Crystal record: LiLaNI (R3m)

LiLaNI was built from LiLaNBr (R3m) by replacing Br by I.

The geometry is from PBEsol (VASP, 520 eV cutoff) under symmetry constraints. Single-point runs followed with the hybrid HSE06 (VASP).

Computing times, on virtual CPUs of a shared Intel Xeon server
Method | k-points | One run
PBEsol (VASP) | 8×8×8 | 68 s on 1 CPU
r2SCAN (VASP) | 8×8×8 | 2.6 min on 1 CPU
MGGAC (VASP) | 8×8×8 | 2.9 min on 1 CPU
r2SCAN0 (VASP) | 5×5×5 | 2.7 min on 12 CPUs
HSE06 (VASP) | 4×4×4 | 4.2 min on 4 CPUs
RPA@r2SCAN (VASP) | n/a | 1.7 h on 8 CPUs
One run is the wall time to compute the 4-atom cell from scratch, at fixed geometry with those k-points, plus any analysis of its bands, orbitals and charges, which differs between methods. Semilocal runs correct the energies, forces and stresses of HSE06 (VASP) for a coarse k-mesh, and a single run's time leaves them out. The RPA's time for a cell covers about twenty starts of its program, on the primitive cell and several k-meshes, which count as one run.

Spin-orbit coupling is left out of the properties listed below, though the crystal holds I. The formation energy's elemental references include the I2 molecule. For the thermal conductivity, force constants were fitted to randomly displaced supercells, with k-meshes of their own, for the phonons' Boltzmann equation with three-phonon, four-phonon and isotope scattering. The crystal is perfect, ordered and at its 0 K volume, and conduction and scattering by electrons are left out. With r2SCAN or PBEsol, half of about 90 measured crystals came within a fifth and nine in ten within a factor of 2, not counting the softest and most anharmonic, for which no value is given. Heat that tunnels between modes is added, by Wigner's formula. Where no program gave Born charges under r2SCAN, PBEsol's were used, which in eleven tests changed a value by up to 4%. The HSE06 k-mesh is coarse, which can put its gap about 0.05 eV off.

Property | PBEsol | HSE06
Band gap (eV) | 2.12 | 3.16
Formation energy (eV/atom) | −1.318 | n/a
Volume per atom (Å³) | 23.05 | n/a
Mean lattice thermal conductivity at 300 K (W/(m K)) | 2.80 | n/a

In PBEsol the gap is nearly direct; the valence edge is mainly N p; the conduction edge is mainly La f and La s. r2SCAN0 typically makes a semiconductor's gap 0.7 eV too wide. The hybrid r2SCAN0 in the program VASP disagrees on the band gap, giving 4.05 eV.

At 0 K, PBEsol finds no imaginary vibration at the zone centre, though the machine-learned potential PET-OMAD-S+D3(BJ) finds almost no stiffness against one strain. The RPA's numerical error is about 5 meV per atom in a crystal with a clear gap and 15 in one without, or at times three times that, so it doesn't resolve smaller differences. In RPA@r2SCAN (VASP), at the PBEsol geometry and so with some strain energy, this crystal's formation energy from the elements is −1.324 eV/atom.

The crystal is trigonal (R3m). Its primitive cell in extended XYZ format, in Å:
4
Lattice="3.9354 0 0 -1.9677 -3.4082 0 0 2.2721 -6.8734" pbc="T T T"
Li 0 0 -0.123
N 0 0 -2.025
I 0 0 -5.463
La 0 -2.272 -2.67